Relaxed structures: Y2Sc3In2N7

In Y2Sc3In2N7, one In atom in 4 (site 1 of 2) was replaced by Zr or Pb. All runs used one cell of 28 atoms, in which the atoms and the lattice relaxed.

Zr substituting for In (site 1 of 2) in Y2Sc3In2N7 (Imm2), 1 in 4, relaxed in PBE (Quantum ESPRESSO):
28
Lattice="3.3028 4.7226 0 3.3036 -4.7231 0 -1.6514 -2.3613 -11.5009" pbc="T T T"
N 1.651 -4.717 -11.468
Y 1.652 -2.362 -11.491
N 1.653 -0.006 -11.468
Y 1.651 2.361 -11.449
N 0.005 -2.36 -9.834
N 3.299 -2.363 -9.834
Sc 0 0 -9.833
Sc 3.303 0 -9.842
N 1.651 -4.723 -8.21
In 1.652 -2.362 -8.221
N 1.652 0 -8.21
In 1.651 2.361 -8.215
Sc 3.303 0 -6.668
N 0 -2.385 -6.585
N 3.304 -2.338 -6.585
Sc 0 0 -6.639
N 1.591 0 -4.989
N 5.016 -0.001 -4.989
Y 1.652 -2.362 -4.949
Y 1.651 2.361 -4.947
Zr 0 0 -3.251
In 3.303 0 -3.3
N 3.303 -2.471 -3.181
N 3.304 2.47 -3.181
N 1.605 0 -1.719
N 5.001 -0.001 -1.719
Sc 1.652 -2.362 -1.619
Sc 1.651 2.361 -1.617

Pb substituting for In (site 1 of 2) in Y2Sc3In2N7 (Imm2), 1 in 4, spin-polarized, relaxed in PBE (Quantum ESPRESSO):
28
Lattice="3.3443 4.7259 0 3.3444 -4.7259 0 -1.6722 -2.363 -11.6396" pbc="T T T"
N 1.673 -4.73 -11.636
Y 1.672 -2.363 -11.563
N 1.672 0.004 -11.636
Y 1.672 2.363 -11.573
N 0 -2.364 -9.936
N 3.344 -2.362 -9.936
Sc 0 0 -9.904
Sc 3.344 0 -9.902
N 1.673 -4.725 -8.4
N 1.671 -0.001 -8.4
In 1.672 -2.363 -8.295
In 1.672 2.363 -8.297
N 3.344 -2.378 -6.667
N 0 -2.348 -6.667
Sc 0 0 -6.73
Sc 3.344 0 -6.72
N 1.702 0 -5.29
N 4.986 0 -5.29
Y 1.672 -2.363 -5.018
Y 1.672 2.363 -5.019
Pb 0 0 -3.303
In 3.344 0 -3.267
N 3.344 -2.264 -3.209
N 3.344 2.264 -3.209
Sc 1.672 -2.363 -1.587
N 1.693 0 -1.597
N 4.996 0 -1.597
Sc 1.672 2.363 -1.587
